Relaxed structures: LuIr

The amount of Sc in LuIr was varied, by putting it in place of one Lu atom in cells of 32, 16 and 8 atoms. In each cell the atoms and the lattice relaxed.

LuIr (Pm-3m), relaxed in LDA (VASP):
{"group": "Pm-3m", "cell": {"a": 3.29}, "sites": [["Ir", "1a", 0, 0, 0], ["Lu", "1b", 0.5, 0.5, 0.5]]}

Sc substituting for Lu in LuIr (Pm-3m), 6.25% Sc, relaxed in r2SCAN (VASP):
{"group": "Fm-3m", "cell": {"a": 13.344}, "sites": [["Ir", "32f", 0.1235, 0.1235, 0.3765], ["Ir", "32f", 0.1251, 0.1251, 0.1251], ["Lu", "4a", 0, 0, 0], ["Lu", "8c", 0.25, 0.25, 0.25], ["Lu", "24d", 0, 0.25, 0.25], ["Lu", "24e", 0, 0, 0.2508], ["Sc", "4b", 0, 0, 0.5]]}

Sc substituting for Lu in LuIr (Pm-3m), 6.25% Sc, relaxed in PBEsol (GPAW):
{"group": "Fm-3m", "cell": {"a": 13.228}, "sites": [["Ir", "32f", 0.1234, 0.1234, 0.3766], ["Ir", "32f", 0.1251, 0.1251, 0.1251], ["Lu", "4a", 0, 0, 0], ["Lu", "8c", 0.25, 0.25, 0.25], ["Lu", "24d", 0, 0.25, 0.25], ["Lu", "24e", 0, 0, 0.2507], ["Sc", "4b", 0, 0, 0.5]]}

Sc substituting for Lu in LuIr (Pm-3m), 12.5% Sc, relaxed in r2SCAN (VASP):
{"group": "Pm-3m", "cell": {"a": 6.656}, "sites": [["Ir", "8g", 0.2471, 0.2471, 0.2471], ["Lu", "1b", 0.5, 0.5, 0.5], ["Lu", "3c", 0, 0.5, 0.5], ["Lu", "3d", 0, 0, 0.5], ["Sc", "1a", 0, 0, 0]]}

Sc substituting for Lu in LuIr (Pm-3m), 12.5% Sc, relaxed in PBEsol (GPAW):
{"group": "Pm-3m", "cell": {"a": 6.599}, "sites": [["Ir", "8g", 0.2469, 0.2469, 0.2469], ["Lu", "1b", 0.5, 0.5, 0.5], ["Lu", "3c", 0, 0.5, 0.5], ["Lu", "3d", 0, 0, 0.5], ["Sc", "1a", 0, 0, 0]]}

Sc substituting for Lu in LuIr (Pm-3m), 25% Sc, relaxed in r2SCAN (VASP):
{"group": "Im-3m", "cell": {"a": 6.626}, "sites": [["Ir", "8c", 0.25, 0.25, 0.25], ["Lu", "6b", 0, 0, 0.5], ["Sc", "2a", 0, 0, 0]]}

Sc substituting for Lu in LuIr (Pm-3m), 25% Sc, relaxed in PBEsol (GPAW):
{"group": "Im-3m", "cell": {"a": 6.57}, "sites": [["Ir", "8c", 0.25, 0.25, 0.25], ["Lu", "6b", 0, 0, 0.5], ["Sc", "2a", 0, 0, 0]]}

Sc substituting for Lu in LuIr (Pm-3m), 25% Sc, relaxed in LDA (VASP):
{"group": "Im-3m", "cell": {"a": 6.523}, "sites": [["Ir", "8c", 0.25, 0.25, 0.25], ["Lu", "6b", 0, 0, 0.5], ["Sc", "2a", 0, 0, 0]]}

Sc substituting for Lu in LuIr (Pm-3m), 25% Sc, relaxed in LAK (VASP):
{"group": "Im-3m", "cell": {"a": 6.687}, "sites": [["Ir", "8c", 0.25, 0.25, 0.25], ["Lu", "6b", 0, 0, 0.5], ["Sc", "2a", 0, 0, 0]]}

Sc substituting for Lu in LuIr (Pm-3m), 25% Sc, relaxed in BLYP (SIESTA):
{"group": "Im-3m", "cell": {"a": 6.747}, "sites": [["Ir", "8c", 0.25, 0.25, 0.25], ["Lu", "6b", 0, 0, 0.5], ["Sc", "2a", 0, 0, 0]]}
